Trigonal Cu2Au2O5 from first principles

Cu2Au2O5 was built from Cd2Au2O5 (P-3m1; itself made from Ge2Sb2Te5 by substitution) by replacing Cd by Cu.

How was it computed?
VASP relaxed the cell in PBE+D3(BJ), with PBE PAW potentials (O, Cu, Au), a 520 eV cutoff, Gaussian smearing of 0.1 eV.

Computing times, on virtual CPUs of a shared server
Method | k-points | One run
PBE+D3(BJ) (VASP) | 10×10×3 | 5.7 min on 1 CPU
One run is the wall time to compute the 9-atom cell from scratch, at fixed geometry with those k-points, plus any analysis of its bands, orbitals and charges, which differs between methods.

A machine-learned potential finds that this structure, once disturbed, distorts and gains at least 324 meV per atom. The density of states is a broadened average over interpolated bands, and can be 20% or more from the value at the Fermi level itself.

Where are the atoms?
The crystal is trigonal (P-3m1). Its primitive cell in extended XYZ format, in Å:
9
Lattice="3.2636 0 0 -1.6318 2.8264 0 0 0 10.9273" pbc="T T T"
O 0 0 0
O 1.632 0.942 8.704
O 0 1.884 2.223
O 0 1.884 6.474
O 1.632 0.942 4.454
Cu 0 1.884 9.887
Cu 1.632 0.942 1.041
Au 0 0 7.414
Au 0 0 3.513

What is known of its stability?
In PBE+D3(BJ) it is unstable against its elements.

What does the calculation predict?
Property | PBE+D3(BJ)
Formation energy (eV/atom) | 0.083
Volume per atom (Å³) | 11.20
Density of states at E_F (states/eV per atom) | 0.76

It has no band gap in PBE+D3(BJ), and the states at the Fermi level are mainly O p, Au d and Cu d.